Relaxed structures: BaBiPO6

In BaBiPO6, every Ba atom was replaced by Ca or Sr. Each began in the structure of BaBiPO6, and the atoms and the lattice relaxed within its symmetry.

BaBiPO6 (P312), relaxed in r2SCAN+D3(BJ):
{"group": "P312", "cell": {"a": 5.139, "c": 5.696}, "sites": [["Ba", "1c", "1/3", "2/3", 0], ["Bi", "1f", "2/3", "1/3", 0.5], ["O", "6l", 0.2799, 0.0214, 0.6818], ["P", "1b", 0, 0, 0.5]]}

SrBiPO6 (P312), relaxed in r2SCAN+D3(BJ):
{"group": "P312", "cell": {"a": 5.107, "c": 5.286}, "sites": [["Bi", "1f", "2/3", "1/3", 0.5], ["O", "6l", 0.2799, 0.0166, 0.6947], ["P", "1b", 0, 0, 0.5], ["Sr", "1c", "1/3", "2/3", 0]]}

SrBiPO6 (P312), held on the lattice of BaBiPO6, relaxed in r2SCAN:
{"group": "P312", "cell": {"a": 5.15, "c": 5.731}, "sites": [["Bi", "1f", "2/3", "1/3", 0.5], ["O", "6l", 0.2798, 0.0163, 0.6818], ["P", "1b", 0, 0, 0.5], ["Sr", "1c", "1/3", "2/3", 0]]}

SrBiPO6 (P312), held on the lattice of BaBiPO6, relaxed in PBEsol:
{"group": "P312", "cell": {"a": 5.157, "c": 5.672}, "sites": [["Bi", "1f", "2/3", "1/3", 0.5], ["O", "6l", 0.2787, 0.0154, 0.6849], ["P", "1b", 0, 0, 0.5], ["Sr", "1c", "1/3", "2/3", 0]]}
